Relaxed structures: ScSb3Se4TeS

Hydrostatic pressure was applied to ScSb3Se4TeS. The atoms and the lattice relaxed at each pressure.

ScSb3Se4TeS (Pm), at 1.5 GPa, relaxed in HSE06+D3 (VASP):
{"group": "Pm", "cell": {"a": 6.946, "b": 3.94, "c": 9.802, "beta": 103.83}, "sites": [["S", "1a", 0.7751, 0, 0.3487], ["Sb", "1a", 0.4146, 0, 0.2229], ["Sb", "1b", 0.1002, 0.5, 0.8156], ["Sb", "1b", 0.8835, 0.5, 0.1963], ["Sc", "1a", 0.6211, 0, 0.8335], ["Se", "1a", 0.2348, 0, 0.6722], ["Se", "1a", 0.9857, 0, 0.0121], ["Se", "1b", 0.5192, 0.5, 0.9988], ["Se", "1b", 0.7254, 0.5, 0.6759], ["Te", "1b", 0.2985, 0.5, 0.3986]]}

ScSb3Se4TeS (Pm), at 1.5 GPa, relaxed in rev-vdW-DF2 (VASP):
{"group": "Pm", "cell": {"a": 6.967, "b": 3.977, "c": 9.719, "beta": 104.06}, "sites": [["S", "1a", 0.7807, 0, 0.3603], ["Sb", "1a", 0.4147, 0, 0.2174], ["Sb", "1b", 0.101, 0.5, 0.8159], ["Sb", "1b", 0.8903, 0.5, 0.207], ["Sc", "1a", 0.6174, 0, 0.8278], ["Se", "1a", 0.2338, 0, 0.6653], ["Se", "1a", 0.986, 0, 0.0118], ["Se", "1b", 0.5157, 0.5, 0.9963], ["Se", "1b", 0.7171, 0.5, 0.6701], ["Te", "1b", 0.3014, 0.5, 0.4027]]}

ScSb3Se4TeS (Pm), at 1.5 GPa, relaxed in r2SCAN+D3(BJ) (VASP):
{"group": "Pm", "cell": {"a": 6.952, "b": 3.956, "c": 9.781, "beta": 103.92}, "sites": [["S", "1a", 0.7775, 0, 0.3528], ["Sb", "1a", 0.4155, 0, 0.2202], ["Sb", "1b", 0.1007, 0.5, 0.817], ["Sb", "1b", 0.8867, 0.5, 0.1998], ["Sc", "1a", 0.6189, 0, 0.8307], ["Se", "1a", 0.2333, 0, 0.6713], ["Se", "1a", 0.9854, 0, 0.0121], ["Se", "1b", 0.5179, 0.5, 0.9977], ["Se", "1b", 0.7233, 0.5, 0.6745], ["Te", "1b", 0.2991, 0.5, 0.3986]]}

ScSb3Se4TeS (Pm), at 3 GPa, relaxed in HSE06+D3 (VASP):
{"group": "Pm", "cell": {"a": 6.887, "b": 3.914, "c": 9.617, "beta": 104.09}, "sites": [["S", "1a", 0.7794, 0, 0.3564], ["Sb", "1a", 0.416, 0, 0.2225], ["Sb", "1b", 0.0997, 0.5, 0.8149], ["Sb", "1b", 0.8875, 0.5, 0.202], ["Sc", "1a", 0.6185, 0, 0.8296], ["Se", "1a", 0.231, 0, 0.6665], ["Se", "1a", 0.9867, 0, 0.0126], ["Se", "1b", 0.5172, 0.5, 0.9977], ["Se", "1b", 0.7219, 0.5, 0.6696], ["Te", "1b", 0.3004, 0.5, 0.4028]]}

ScSb3Se4TeS (Pm), at 3 GPa, relaxed in rev-vdW-DF2 (VASP):
{"group": "Pm", "cell": {"a": 6.914, "b": 3.947, "c": 9.573, "beta": 104.19}, "sites": [["S", "1a", 0.7831, 0, 0.3665], ["Sb", "1a", 0.4149, 0, 0.2172], ["Sb", "1b", 0.1009, 0.5, 0.8158], ["Sb", "1b", 0.8917, 0.5, 0.2113], ["Sc", "1a", 0.6163, 0, 0.8247], ["Se", "1a", 0.2312, 0, 0.6612], ["Se", "1a", 0.9863, 0, 0.0124], ["Se", "1b", 0.5152, 0.5, 0.9949], ["Se", "1b", 0.7158, 0.5, 0.6647], ["Te", "1b", 0.3029, 0.5, 0.406]]}

ScSb3Se4TeS (Pm), at 3 GPa, relaxed in r2SCAN+D3(BJ) (VASP):
{"group": "Pm", "cell": {"a": 6.898, "b": 3.929, "c": 9.614, "beta": 104.11}, "sites": [["S", "1a", 0.7806, 0, 0.3594], ["Sb", "1a", 0.416, 0, 0.2197], ["Sb", "1b", 0.1005, 0.5, 0.8166], ["Sb", "1b", 0.8893, 0.5, 0.2049], ["Sc", "1a", 0.6171, 0, 0.8273], ["Se", "1a", 0.2303, 0, 0.6664], ["Se", "1a", 0.9861, 0, 0.0126], ["Se", "1b", 0.5165, 0.5, 0.9966], ["Se", "1b", 0.7211, 0.5, 0.6688], ["Te", "1b", 0.3007, 0.5, 0.4023]]}

ScSb3Se4TeS (Pm), at 4.5 GPa, relaxed in HSE06+D3 (VASP):
{"group": "Pm", "cell": {"a": 6.839, "b": 3.888, "c": 9.489, "beta": 104.25}, "sites": [["S", "1a", 0.782, 0, 0.3619], ["Sb", "1a", 0.4164, 0, 0.2217], ["Sb", "1b", 0.0996, 0.5, 0.8149], ["Sb", "1b", 0.8897, 0.5, 0.2061], ["Sc", "1a", 0.617, 0, 0.8268], ["Se", "1a", 0.2285, 0, 0.6627], ["Se", "1a", 0.9872, 0, 0.013], ["Se", "1b", 0.5161, 0.5, 0.9967], ["Se", "1b", 0.72, 0.5, 0.6651], ["Te", "1b", 0.3017, 0.5, 0.4055]]}

ScSb3Se4TeS (Pm), at 4.5 GPa, relaxed in rev-vdW-DF2 (VASP):
{"group": "Pm", "cell": {"a": 6.865, "b": 3.919, "c": 9.469, "beta": 104.27}, "sites": [["S", "1a", 0.7847, 0, 0.3712], ["Sb", "1a", 0.4148, 0, 0.2167], ["Sb", "1b", 0.1009, 0.5, 0.8159], ["Sb", "1b", 0.8924, 0.5, 0.2145], ["Sc", "1a", 0.6156, 0, 0.8224], ["Se", "1a", 0.2293, 0, 0.6582], ["Se", "1a", 0.9865, 0, 0.0129], ["Se", "1b", 0.5149, 0.5, 0.9939], ["Se", "1b", 0.7151, 0.5, 0.6608], ["Te", "1b", 0.3039, 0.5, 0.4081]]}

ScSb3Se4TeS (Pm), at 4.5 GPa, relaxed in r2SCAN+D3(BJ) (VASP):
{"group": "Pm", "cell": {"a": 6.849, "b": 3.904, "c": 9.494, "beta": 104.22}, "sites": [["S", "1a", 0.7827, 0, 0.3643], ["Sb", "1a", 0.4159, 0, 0.2192], ["Sb", "1b", 0.1005, 0.5, 0.8165], ["Sb", "1b", 0.8908, 0.5, 0.2086], ["Sc", "1a", 0.616, 0, 0.8247], ["Se", "1a", 0.2282, 0, 0.6629], ["Se", "1a", 0.9867, 0, 0.013], ["Se", "1b", 0.5157, 0.5, 0.9957], ["Se", "1b", 0.7197, 0.5, 0.6646], ["Te", "1b", 0.3019, 0.5, 0.4051]]}
